Relaxed structures: ZrCoSi

In ZrCoSi, one Si atom in 8 was replaced by Al or As. All runs used one cell of 24 atoms, in which the atoms and the lattice relaxed.

ZrCoSi (P4/nmm), relaxed in SG4 (VASP):
{"group": "P4/nmm", "origin": 2, "cell": {"a": 3.72, "c": 6.349}, "sites": [["Co", "2a", 0.25, 0.75, 0], ["Si", "2c", 0.25, 0.25, 0.7841], ["Zr", "2c", 0.25, 0.25, 0.3308]]}

ZrCoSi (P4/nmm), relaxed in LDA (our DFT code):
{"group": "P4/nmm", "origin": 2, "cell": {"a": 3.697, "c": 6.273}, "sites": [["Co", "2a", 0.25, 0.75, 0], ["Si", "2c", 0.25, 0.25, 0.7848], ["Zr", "2c", 0.25, 0.25, 0.3303]]}

ZrCoSi (P4/nmm), relaxed in HSE06 (our DFT code):
{"group": "P4/nmm", "origin": 2, "cell": {"a": 3.726, "c": 6.368}, "sites": [["Co", "2a", 0.25, 0.75, 0], ["Si", "2c", 0.25, 0.25, 0.7877], ["Zr", "2c", 0.25, 0.25, 0.3284]]}

ZrCoSi (P4/nmm), relaxed in HSE12s (our DFT code):
{"group": "P4/nmm", "origin": 2, "cell": {"a": 3.734, "c": 6.327}, "sites": [["Co", "2a", 0.25, 0.75, 0], ["Si", "2c", 0.25, 0.25, 0.7885], ["Zr", "2c", 0.25, 0.25, 0.3276]]}

Al substituting for Si in ZrCoSi (P4/nmm), 1 in 8, relaxed in r2SCAN (our DFT code):
{"group": "I4mm", "cell": {"a": 7.514, "c": 12.808}, "sites": [["Al", "2a", 0, 0, 0.3921], ["Co", "8d", 0, 0.2502, 0.0001], ["Co", "8d", 0, 0.2543, 0.5014], ["Si", "2a", 0, 0, 0.8954], ["Si", "4b", 0, 0.5, 0.3934], ["Si", "8c", 0.2496, 0.2496, 0.6063], ["Zr", "2a", 0, 0, 0.1606], ["Zr", "2a", 0, 0, 0.6633], ["Zr", "4b", 0, 0.5, 0.1645], ["Zr", "8c", 0.2469, 0.2469, 0.8354]]}

Al substituting for Si in ZrCoSi (P4/nmm), 1 in 8, relaxed in PBEsol (VASP):
{"group": "I4mm", "cell": {"a": 7.489, "c": 12.657}, "sites": [["Al", "2a", 0, 0, 0.3909], ["Co", "8d", 0, 0.2503, 0.0001], ["Co", "8d", 0, 0.2542, 0.5014], ["Si", "2a", 0, 0, 0.894], ["Si", "4b", 0, 0.5, 0.3919], ["Si", "8c", 0.2496, 0.2496, 0.6076], ["Zr", "2a", 0, 0, 0.1605], ["Zr", "2a", 0, 0, 0.6642], ["Zr", "4b", 0, 0.5, 0.165], ["Zr", "8c", 0.2465, 0.2465, 0.835]]}

Al substituting for Si in ZrCoSi (P4/nmm), 1 in 8, relaxed in SG4 (VASP):
{"group": "I4mm", "cell": {"a": 7.482, "c": 12.687}, "sites": [["Al", "2a", 0, 0, 0.3909], ["Co", "8d", 0, 0.2503, 0], ["Co", "8d", 0, 0.2542, 0.5014], ["Si", "2a", 0, 0, 0.8941], ["Si", "4b", 0, 0.5, 0.3919], ["Si", "8c", 0.2496, 0.2496, 0.6076], ["Zr", "2a", 0, 0, 0.1607], ["Zr", "2a", 0, 0, 0.6643], ["Zr", "4b", 0, 0.5, 0.1653], ["Zr", "8c", 0.2465, 0.2465, 0.8348]]}

Al substituting for Si in ZrCoSi (P4/nmm), 1 in 8, relaxed in LDA (our DFT code):
{"group": "I4mm", "cell": {"a": 7.433, "c": 12.541}, "sites": [["Al", "2a", 0, 0, 0.3911], ["Co", "8d", 0, 0.2503, 0.0001], ["Co", "8d", 0, 0.2541, 0.5014], ["Si", "2a", 0, 0, 0.8943], ["Si", "4b", 0, 0.5, 0.3922], ["Si", "8c", 0.2495, 0.2495, 0.6073], ["Zr", "2a", 0, 0, 0.1604], ["Zr", "2a", 0, 0, 0.6642], ["Zr", "4b", 0, 0.5, 0.1649], ["Zr", "8c", 0.2467, 0.2467, 0.8352]]}

Al substituting for Si in ZrCoSi (P4/nmm), 1 in 8, relaxed in r2SCAN+rVV10 (our DFT code):
{"group": "I4mm", "cell": {"a": 7.496, "c": 12.779}, "sites": [["Al", "2a", 0, 0, 0.392], ["Co", "8d", 0, 0.2501, 0], ["Co", "8d", 0, 0.2542, 0.5014], ["Si", "2a", 0, 0, 0.8953], ["Si", "4b", 0, 0.5, 0.3933], ["Si", "8c", 0.2497, 0.2497, 0.6064], ["Zr", "2a", 0, 0, 0.1608], ["Zr", "2a", 0, 0, 0.6635], ["Zr", "4b", 0, 0.5, 0.1647], ["Zr", "8c", 0.247, 0.247, 0.8352]]}

Al substituting for Si in ZrCoSi (P4/nmm), 1 in 8, relaxed in HSE06 (our DFT code):
{"group": "I4mm", "cell": {"a": 7.49, "c": 12.761}, "sites": [["Al", "2a", 0, 0, 0.393], ["Co", "8d", 0, 0.2499, 0], ["Co", "8d", 0, 0.2541, 0.501], ["Si", "2a", 0, 0, 0.8965], ["Si", "4b", 0, 0.5, 0.3946], ["Si", "8c", 0.2493, 0.2493, 0.6059], ["Zr", "2a", 0, 0, 0.1595], ["Zr", "2a", 0, 0, 0.6623], ["Zr", "4b", 0, 0.5, 0.1637], ["Zr", "8c", 0.2471, 0.2471, 0.8362]]}

As substituting for Si in ZrCoSi (P4/nmm), 1 in 8, relaxed in r2SCAN (our DFT code):
{"group": "I4mm", "cell": {"a": 7.482, "c": 12.806}, "sites": [["As", "2a", 0, 0, 0.3845], ["Co", "8d", 0, 0.2503, 0.0005], ["Co", "8d", 0, 0.251, 0.5013], ["Si", "2a", 0, 0, 0.8939], ["Si", "4b", 0, 0.5, 0.3928], ["Si", "8c", 0.2497, 0.2497, 0.6071], ["Zr", "2a", 0, 0, 0.1627], ["Zr", "2a", 0, 0, 0.6666], ["Zr", "4b", 0, 0.5, 0.1652], ["Zr", "8c", 0.2484, 0.2484, 0.8352]]}

As substituting for Si in ZrCoSi (P4/nmm), 1 in 8, relaxed in PBEsol (VASP):
{"group": "I4mm", "cell": {"a": 7.447, "c": 12.707}, "sites": [["As", "2a", 0, 0, 0.3838], ["Co", "8d", 0, 0.2503, 0.0004], ["Co", "8d", 0, 0.2509, 0.5012], ["Si", "2a", 0, 0, 0.8927], ["Si", "4b", 0, 0.5, 0.3916], ["Si", "8c", 0.2497, 0.2497, 0.6085], ["Zr", "2a", 0, 0, 0.163], ["Zr", "2a", 0, 0, 0.6667], ["Zr", "4b", 0, 0.5, 0.1654], ["Zr", "8c", 0.2487, 0.2487, 0.8349]]}

As substituting for Si in ZrCoSi (P4/nmm), 1 in 8, relaxed in SG4 (VASP):
{"group": "I4mm", "cell": {"a": 7.441, "c": 12.727}, "sites": [["As", "2a", 0, 0, 0.3842], ["Co", "8d", 0, 0.2503, 0.0004], ["Co", "8d", 0, 0.2508, 0.5011], ["Si", "2a", 0, 0, 0.8927], ["Si", "4b", 0, 0.5, 0.3916], ["Si", "8c", 0.2498, 0.2498, 0.6084], ["Zr", "2a", 0, 0, 0.1634], ["Zr", "2a", 0, 0, 0.6668], ["Zr", "4b", 0, 0.5, 0.1657], ["Zr", "8c", 0.2487, 0.2487, 0.8347]]}

As substituting for Si in ZrCoSi (P4/nmm), 1 in 8, relaxed in LDA (our DFT code):
{"group": "I4mm", "cell": {"a": 7.392, "c": 12.59}, "sites": [["As", "2a", 0, 0, 0.3841], ["Co", "8d", 0, 0.2503, 0.0004], ["Co", "8d", 0, 0.2508, 0.5011], ["Si", "2a", 0, 0, 0.8931], ["Si", "4b", 0, 0.5, 0.392], ["Si", "8c", 0.2497, 0.2497, 0.6081], ["Zr", "2a", 0, 0, 0.1631], ["Zr", "2a", 0, 0, 0.6667], ["Zr", "4b", 0, 0.5, 0.1655], ["Zr", "8c", 0.2488, 0.2488, 0.8349]]}

As substituting for Si in ZrCoSi (P4/nmm), 1 in 8, relaxed in r2SCAN+rVV10 (our DFT code):
{"group": "I4mm", "cell": {"a": 7.465, "c": 12.774}, "sites": [["As", "2a", 0, 0, 0.3845], ["Co", "8d", 0, 0.2503, 0.0005], ["Co", "8d", 0, 0.2509, 0.5013], ["Si", "2a", 0, 0, 0.8937], ["Si", "4b", 0, 0.5, 0.3926], ["Si", "8c", 0.2497, 0.2497, 0.6073], ["Zr", "2a", 0, 0, 0.1629], ["Zr", "2a", 0, 0, 0.6667], ["Zr", "4b", 0, 0.5, 0.1653], ["Zr", "8c", 0.2484, 0.2484, 0.8351]]}

As substituting for Si in ZrCoSi (P4/nmm), 1 in 8, relaxed in HSE06 (our DFT code):
{"group": "I4mm", "cell": {"a": 7.458, "c": 12.733}, "sites": [["As", "2a", 0, 0, 0.3846], ["Co", "8d", 0, 0.2503, 0.0006], ["Co", "8d", 0, 0.251, 0.5015], ["Si", "2a", 0, 0, 0.894], ["Si", "4b", 0, 0.5, 0.3929], ["Si", "8c", 0.2499, 0.2499, 0.6065], ["Zr", "2a", 0, 0, 0.1627], ["Zr", "2a", 0, 0, 0.6657], ["Zr", "4b", 0, 0.5, 0.1648], ["Zr", "8c", 0.2488, 0.2488, 0.8358]]}

As substituting for Si in ZrCoSi (P4/nmm), 1 in 8, relaxed in HSE12s (our DFT code):
{"group": "I4mm", "cell": {"a": 7.468, "c": 12.662}, "sites": [["As", "2a", 0, 0, 0.3851], ["Co", "8d", 0, 0.2503, 0.0005], ["Co", "8d", 0, 0.251, 0.5014], ["Si", "2a", 0, 0, 0.8946], ["Si", "4b", 0, 0.5, 0.3937], ["Si", "8c", 0.2499, 0.2499, 0.6062], ["Zr", "2a", 0, 0, 0.1623], ["Zr", "2a", 0, 0, 0.6654], ["Zr", "4b", 0, 0.5, 0.1645], ["Zr", "8c", 0.2486, 0.2486, 0.8359]]}
